Relaxed structures: Tl2HgSiSe4

Shear strain was applied to Tl2HgSiSe4 between [110] and [001]. The strain is the decrease of the right angle between them, in hundredths of a radian. Only the atoms relaxed in the strained cells.

Tl2HgSiSe4 (I-42m), relaxed in HSE06 (our DFT code):
{"group": "I-42m", "cell": {"a": 8.134, "c": 6.786}, "sites": [["Hg", "2a", 0, 0, 0], ["Se", "8i", 0.1585, 0.1585, 0.7055], ["Si", "2b", 0, 0, 0.5], ["Tl", "4c", 0, 0.5, 0]]}

Tl2HgSiSe4 (I-42m), relaxed in AM05 (VASP):
{"group": "I-42m", "cell": {"a": 8.016, "c": 6.722}, "sites": [["Hg", "2a", 0, 0, 0], ["Se", "8i", 0.1623, 0.1623, 0.7065], ["Si", "2b", 0, 0, 0.5], ["Tl", "4c", 0, 0.5, 0]]}

Tl2HgSiSe4 (I-42m), relaxed in LDA (CP2K):
{"group": "I-42m", "cell": {"a": 7.813, "c": 6.638}, "sites": [["Hg", "2a", 0, 0, 0], ["Se", "8i", 0.1664, 0.1664, 0.7077], ["Si", "2b", 0, 0, 0.5], ["Tl", "4c", 0, 0.5, 0]]}

Tl2HgSiSe4 (I-42m), +1.2% shear strain between [110] and [001], relaxed in HSE06 (our DFT code):
{"group": "Cm", "cell": {"a": 6.786, "b": 11.503, "c": 6.643, "beta": 120.03}, "sites": [["Hg", "2a", 0.0008, 0, 0.0017], ["Se", "2a", 0.1378, 0, 0.6819], ["Se", "2a", 0.45, 0, 0.3159], ["Se", "4b", 0.2049, 0.3415, 0.9986], ["Si", "2a", 0.499, 0, 0.9981], ["Tl", "4b", 0.2514, 0.2525, 0.5026]]}

Tl2HgSiSe4 (I-42m), +1.2% shear strain between [110] and [001], relaxed in PBEsol (our DFT code):
{"group": "Cm", "cell": {"a": 6.681, "b": 11.199, "c": 6.486, "beta": 120.31}, "sites": [["Hg", "2a", 0.0009, 0, 0.0019], ["Se", "2a", 0.1298, 0, 0.6701], ["Se", "2a", 0.4546, 0, 0.3287], ["Se", "4b", 0.2067, 0.3354, 0.9986], ["Si", "2a", 0.4992, 0, 0.9984], ["Tl", "4b", 0.251, 0.2516, 0.5018]]}

Tl2HgSiSe4 (I-42m), +1.2% shear strain between [110] and [001], relaxed in r2SCAN (our DFT code):
{"group": "Cm", "cell": {"a": 6.791, "b": 11.428, "c": 6.612, "beta": 120.21}, "sites": [["Hg", "2a", 0.0014, 0, 0.0029], ["Se", "2a", 0.1361, 0, 0.6788], ["Se", "2a", 0.4529, 0, 0.3198], ["Se", "4b", 0.2043, 0.3397, 0.9984], ["Si", "2a", 0.499, 0, 0.998], ["Tl", "4b", 0.251, 0.2518, 0.5019]]}

Tl2HgSiSe4 (I-42m), +1.2% shear strain between [110] and [001], relaxed in AM05 (VASP):
{"group": "Cm", "cell": {"a": 6.722, "b": 11.337, "c": 6.555, "beta": 120.15}, "sites": [["Hg", "2a", 0.0007, 0, 0.0016], ["Se", "2a", 0.1331, 0, 0.6747], ["Se", "2a", 0.453, 0, 0.3239], ["Se", "4b", 0.2058, 0.3377, 0.9987], ["Si", "2a", 0.4992, 0, 0.9984], ["Tl", "4b", 0.2511, 0.2516, 0.502]]}

Tl2HgSiSe4 (I-42m), +2.4% shear strain between [110] and [001], relaxed in HSE06 (our DFT code):
{"group": "Cm", "cell": {"a": 6.786, "b": 11.503, "c": 6.608, "beta": 119.51}, "sites": [["Hg", "2a", 0.0023, 0, 0.0051], ["Se", "2a", 0.139, 0, 0.6813], ["Se", "2a", 0.448, 0, 0.3153], ["Se", "4b", 0.2039, 0.3415, 0.9968], ["Si", "2a", 0.4979, 0, 0.9959], ["Tl", "4b", 0.2525, 0.2543, 0.5044]]}

Tl2HgSiSe4 (I-42m), +2.4% shear strain between [110] and [001], relaxed in PBEsol (our DFT code):
{"group": "Cm", "cell": {"a": 6.681, "b": 11.199, "c": 6.451, "beta": 119.8}, "sites": [["Hg", "2a", 0.0017, 0, 0.0039], ["Se", "2a", 0.1316, 0, 0.6695], ["Se", "2a", 0.4521, 0, 0.3282], ["Se", "4b", 0.2059, 0.3354, 0.9972], ["Si", "2a", 0.4983, 0, 0.9968], ["Tl", "4b", 0.2522, 0.2532, 0.5036]]}

Tl2HgSiSe4 (I-42m), +2.4% shear strain between [110] and [001], relaxed in r2SCAN (our DFT code):
{"group": "Cm", "cell": {"a": 6.792, "b": 11.428, "c": 6.577, "beta": 119.7}, "sites": [["Hg", "2a", 0.0027, 0, 0.0059], ["Se", "2a", 0.1375, 0, 0.6781], ["Se", "2a", 0.4506, 0, 0.3191], ["Se", "4b", 0.2034, 0.3398, 0.9967], ["Si", "2a", 0.4979, 0, 0.996], ["Tl", "4b", 0.2522, 0.2535, 0.5037]]}

Tl2HgSiSe4 (I-42m), +2.4% shear strain between [110] and [001], relaxed in AM05 (VASP):
{"group": "Cm", "cell": {"a": 6.722, "b": 11.337, "c": 6.52, "beta": 119.64}, "sites": [["Hg", "2a", 0.0014, 0, 0.0032], ["Se", "2a", 0.1349, 0, 0.6738], ["Se", "2a", 0.4503, 0, 0.3231], ["Se", "4b", 0.2051, 0.3377, 0.9973], ["Si", "2a", 0.4983, 0, 0.9967], ["Tl", "4b", 0.2525, 0.2537, 0.5043]]}

Tl2HgSiSe4 (I-42m), +3.6% shear strain between [110] and [001], relaxed in HSE06 (our DFT code):
{"group": "Cm", "cell": {"a": 6.787, "b": 11.503, "c": 6.573, "beta": 119.0}, "sites": [["Hg", "2a", 0.0029, 0, 0.0069], ["Se", "2a", 0.1406, 0, 0.6804], ["Se", "2a", 0.4453, 0, 0.3145], ["Se", "4b", 0.2031, 0.3416, 0.9955], ["Si", "2a", 0.4968, 0, 0.9941], ["Tl", "4b", 0.2541, 0.2567, 0.5066]]}

Tl2HgSiSe4 (I-42m), +3.6% shear strain between [110] and [001], relaxed in PBEsol (our DFT code):
{"group": "Cm", "cell": {"a": 6.682, "b": 11.199, "c": 6.417, "beta": 119.29}, "sites": [["Hg", "2a", 0.0025, 0, 0.006], ["Se", "2a", 0.1334, 0, 0.669], ["Se", "2a", 0.4495, 0, 0.3277], ["Se", "4b", 0.2051, 0.3354, 0.9959], ["Si", "2a", 0.4974, 0, 0.9953], ["Tl", "4b", 0.2536, 0.2547, 0.5052]]}

Tl2HgSiSe4 (I-42m), +3.6% shear strain between [110] and [001], relaxed in r2SCAN (our DFT code):
{"group": "Cm", "cell": {"a": 6.792, "b": 11.428, "c": 6.542, "beta": 119.19}, "sites": [["Hg", "2a", 0.0037, 0, 0.0087], ["Se", "2a", 0.1389, 0, 0.6773], ["Se", "2a", 0.4482, 0, 0.3185], ["Se", "4b", 0.2025, 0.3398, 0.9952], ["Si", "2a", 0.4968, 0, 0.9941], ["Tl", "4b", 0.2536, 0.2552, 0.5055]]}

Tl2HgSiSe4 (I-42m), +3.6% shear strain between [110] and [001], relaxed in AM05 (VASP):
{"group": "Cm", "cell": {"a": 6.723, "b": 11.337, "c": 6.486, "beta": 119.13}, "sites": [["Hg", "2a", 0.0018, 0, 0.0045], ["Se", "2a", 0.1368, 0, 0.673], ["Se", "2a", 0.4474, 0, 0.3223], ["Se", "4b", 0.2043, 0.3378, 0.996], ["Si", "2a", 0.4973, 0, 0.995], ["Tl", "4b", 0.2541, 0.2562, 0.5067]]}

Tl2HgSiSe4 (I-42m), +3.6% shear strain between [110] and [001], relaxed in LDA (CP2K):
{"group": "Cm", "cell": {"a": 6.639, "b": 11.05, "c": 6.343, "beta": 119.47}, "sites": [["Hg", "2a", 0.0025, 0, 0.0059], ["Se", "2a", 0.1313, 0, 0.6654], ["Se", "2a", 0.4511, 0, 0.3311], ["Se", "4b", 0.2054, 0.3337, 0.9961], ["Si", "2a", 0.4974, 0, 0.9951], ["Tl", "4b", 0.2534, 0.2551, 0.5052]]}
